Relaxed structures: Pt2SSe3

Sheets with different numbers of (100) layers were taken from layered Pt2SSe3, stacked as in the bulk. Indices refer to the conventional cell of the ordered crystal (P21/m). On the hexagonal axes of the simpler crystal in which S and Se aren't told apart, (100) is of the type {0001}. Each sheet stands free in vacuum, and its atoms and in-plane lattice relaxed.

Pt2SSe3 (P21/m), relaxed in r2SCAN+D3(BJ):
{"group": "P2_1/m", "cell": {"a": 5.263, "b": 7.352, "c": 6.373, "beta": 90.07}, "sites": [["Pt", "2a", 0, 0, 0], ["Pt", "2e", 0.0014, 0.25, 0.4947], ["S", "2e", 0.2163, 0.75, 0.8367], ["Se", "2e", 0.2497, 0.25, 0.8292], ["Se", "4f", 0.2539, 0.5023, 0.3342]]}

Pt2SSe3 (P21/m), relaxed in rVV10:
{"group": "P2_1/m", "cell": {"a": 5.179, "b": 7.533, "c": 6.533, "beta": 90.07}, "sites": [["Pt", "2a", 0, 0, 0], ["Pt", "2e", 0.0018, 0.25, 0.4945], ["S", "2e", 0.2217, 0.75, 0.837], ["Se", "2e", 0.2581, 0.25, 0.8284], ["Se", "4f", 0.263, 0.5025, 0.3346]]}

A sheet of Pt2SSe3 (P21/m), 1 layer, relaxed in r2SCAN+D3(BJ):
12
Lattice="6.311 0 0 0 7.2836 0 0 0 15.7255" pbc="T T F"
Se 5.233 1.821 6.517
Se 2.108 3.671 6.502
Se 2.108 7.254 6.502
S 5.275 5.463 6.705
Pt 3.119 1.821 7.846
Pt 0 0 7.863
Pt 0 3.642 7.863
Pt 3.192 5.463 7.88
S 1.035 1.821 9.021
Se 4.203 0.029 9.224
Se 4.203 3.612 9.224
Se 1.078 5.463 9.209

A sheet of Pt2SSe3 (P21/m), 1 layer, relaxed in rVV10:
12
Lattice="6.4338 0 0 0 7.4249 0 0 0 15.7255" pbc="T T F"
Se 5.332 1.856 6.489
Se 2.15 3.744 6.473
Se 2.15 7.393 6.473
S 5.38 5.569 6.691
Pt 3.178 1.856 7.844
Pt 0 0 7.863
Pt 0 3.712 7.863
Pt 3.256 5.569 7.881
S 1.054 1.856 9.035
Se 1.102 5.569 9.236
Se 4.284 0.032 9.253
Se 4.284 3.68 9.253

A sheet of Pt2SSe3 (P21/m), 2 layers, relaxed in r2SCAN+D3(BJ):
24
Lattice="6.3343 0 0 0 7.311 0 0 0 20.9113" pbc="T T F"
Se 5.247 1.828 6.416
Se 2.121 3.68 6.401
Se 2.121 7.287 6.401
S 5.299 5.483 6.604
Pt 0.002 0.002 7.758
Pt 3.133 1.828 7.751
Pt 0.002 3.654 7.758
Pt 3.203 5.483 7.776
S 1.039 1.828 8.907
Se 4.223 0.022 9.103
Se 4.223 3.633 9.103
Se 1.077 5.483 9.082
Se 5.259 1.828 11.829
Se 2.113 3.678 11.809
Se 2.113 7.289 11.809
S 5.297 5.483 12.004
Pt 3.133 1.828 13.135
Pt 0 3.657 13.153
Pt 3.203 5.483 13.16
Pt 0 7.309 13.153
S 1.037 1.828 14.308
Se 4.215 0.024 14.511
Se 4.215 3.631 14.511
Se 1.089 5.483 14.496

A sheet of Pt2SSe3 (P21/m), 2 layers, relaxed in rVV10:
24
Lattice="6.4728 0 0 0 7.4685 0 0 0 20.9113" pbc="T T F"
Se 5.348 1.867 6.432
Se 2.16 3.76 6.414
Se 2.16 7.443 6.414
S 5.41 5.601 6.634
Pt 6.467 0.002 7.801
Pt 3.191 1.867 7.793
Pt 6.467 3.732 7.801
Pt 3.266 5.601 7.819
S 1.052 1.867 8.962
Se 1.096 5.601 9.149
Se 4.307 0.024 9.171
Se 4.307 3.71 9.171
Se 2.168 3.758 11.74
Se 2.168 7.445 11.74
Se 5.378 1.867 11.763
S 5.422 5.601 11.949
Pt 3.208 1.867 13.092
Pt 0.007 3.736 13.11
Pt 3.284 5.601 13.118
Pt 0.007 7.466 13.11
S 1.065 1.867 14.277
Se 4.314 0.026 14.497
Se 4.314 3.708 14.497
Se 1.127 5.601 14.48
